Relaxed structures: TiSiO4

Hydrostatic pressure was applied to TiSiO4. The atoms and the lattice relaxed at each pressure.

TiSiO4 (P2/c), relaxed in MS2 (VASP):
{"group": "P2/c", "cell": {"a": 5.162, "b": 5.183, "c": 5.12, "beta": 119.43}, "sites": [["O", "4g", 0.2268, 0.36, 0.6851], ["O", "4g", 0.3048, 0.1145, 0.3423], ["Si", "2f", 0.5, 0.1185, 0.75], ["Ti", "2e", 0, 0.372, 0.25]]}

TiSiO4 (P2/c), at 4 GPa, relaxed in PBEsol (Quantum ESPRESSO):
{"group": "P2/c", "cell": {"a": 5.127, "b": 5.154, "c": 5.078, "beta": 119.56}, "sites": [["O", "4g", 0.2268, 0.3606, 0.0399], ["O", "4g", 0.3024, 0.1156, 0.4635], ["Si", "2f", 0.5, 0.1183, 0.25], ["Ti", "2e", 0, 0.3732, 0.25]]}

TiSiO4 (P2/c), at 4 GPa, relaxed in MS2 (VASP):
{"group": "P2/c", "cell": {"a": 5.14, "b": 5.157, "c": 5.085, "beta": 119.54}, "sites": [["O", "4g", 0.2279, 0.36, 0.6873], ["O", "4g", 0.304, 0.1144, 0.3404], ["Si", "2f", 0.5, 0.1186, 0.75], ["Ti", "2e", 0, 0.3719, 0.25]]}

TiSiO4 (P2/c), at 8 GPa, relaxed in PBEsol (Quantum ESPRESSO):
{"group": "P2/c", "cell": {"a": 5.082, "b": 5.135, "c": 5.031, "beta": 119.22}, "sites": [["O", "4g", 0.2285, 0.3607, 0.0382], ["O", "4g", 0.3012, 0.1154, 0.4649], ["Si", "2f", 0.5, 0.1187, 0.25], ["Ti", "2e", 0, 0.3728, 0.25]]}

TiSiO4 (P2/c), at 8 GPa, relaxed in MS2 (VASP):
{"group": "P2/c", "cell": {"a": 5.107, "b": 5.138, "c": 5.041, "beta": 119.42}, "sites": [["O", "4g", 0.2293, 0.3601, 0.0391], ["O", "4g", 0.3028, 0.1142, 0.4648], ["Si", "2f", 0.5, 0.119, 0.25], ["Ti", "2e", 0, 0.3713, 0.25]]}

TiSiO4 (P2/c), at 16 GPa, relaxed in PBEsol (Quantum ESPRESSO):
{"group": "P2/c", "cell": {"a": 4.997, "b": 5.102, "c": 4.941, "beta": 118.49}, "sites": [["O", "4g", 0.2319, 0.361, 0.0348], ["O", "4g", 0.2985, 0.1149, 0.4677], ["Si", "2f", 0.5, 0.1194, 0.25], ["Ti", "2e", 0, 0.372, 0.25]]}

TiSiO4 (P2/c), at 16 GPa, relaxed in MS2 (VASP):
{"group": "P2/c", "cell": {"a": 5.025, "b": 5.107, "c": 4.948, "beta": 118.69}, "sites": [["O", "4g", 0.2327, 0.3607, 0.0355], ["O", "4g", 0.3003, 0.1134, 0.4675], ["Si", "2f", 0.5, 0.1202, 0.25], ["Ti", "2e", 0, 0.37, 0.25]]}
